Cubic UCo4Pb from first principles

UCo4Pb was modelled from UNi4Sn (F-43m) by replacing Ni by Co, then replacing Sn by Pb.

PBEsol: plane-wave DFT (our DFT code), gave the structure
HSE06: hybrid DFT (our DFT code), relaxed for itself
PET-OMat-S: machine-learned potential, relaxed for itself
r2SCAN: meta-GGA DFT (VASP), relaxed for itself

Computing times, on virtual CPUs of a shared AMD EPYC server
Method | k-points | One run
PBEsol (our DFT code) | 9×9×9 | 36 s on 1 CPU
r2SCAN (VASP) | 9×9×9 | not given
MGGAC (VASP) | 9×9×9 | not given
HISS (our DFT code) | 7×7×7 | 2.3 min on 6 CPUs
HSE06 (our DFT code) | 7×7×7 | 1.7 min on 6 CPUs
PET-OMat-S | n/a | under 1 s on 1 CPU
One run is the wall time to compute the 6-atom cell from scratch, at fixed geometry with those k-points, plus any analysis of its bands, orbitals and charges, which differs between methods.

The properties listed below are for a state with no moment on Co. Spin-orbit coupling is strong in a 5f shell, and a method leaves it out unless its name or settings say otherwise. Spin-orbit coupling splits 5f bands by about 1 eV, so the gaps, masses and densities of states of a method without it are rough. PBEsol: Without a Hubbard U, the 5f levels lie too near the Fermi level, and PBEsol's volumes for magnetic 5f compounds are typically 4 to 5% below the measured ones. r2SCAN: A partly filled 5f shell can settle in one of several states, which need not be the lowest, nor the same in every cell. HSE06 tends to make a metal's bands too wide and its moments too large, so a GGA is often nearer to measurement. The density of states is a broadened average over interpolated bands, and can be 20% or more from the value at the Fermi level itself.

Formation energy (eV/atom): PBEsol gives 0.058, HSE06 gives 0.506, PET-OMat-S gives 0.044, r2SCAN gives 0.231
Volume per atom (Å³): PBEsol gives 13.79, HSE06 gives 13.74, PET-OMat-S gives 14.42, r2SCAN gives 13.99
Bulk modulus (GPa): PET-OMat-S gives 141
Density of states at E_F (states/eV per atom): PBEsol gives 1.17, HSE06 gives 0.53, r2SCAN gives 1.03

It has no band gap in PBEsol, and the states at the Fermi level are mainly Co d and U f. It has none in HISS or HSE06 either.

At 0 K, PET-OMat-S finds a vibration that is very soft or unstable. In PBEsol it is unstable against its elements.

The crystal is cubic, F-43m (No. 216), with a = 6.917 Å. Its sites are Co 16e (0.124, 0.124, 0.376); Pb 4d (1/4, 1/4, 3/4); U 4a (0, 0, 0).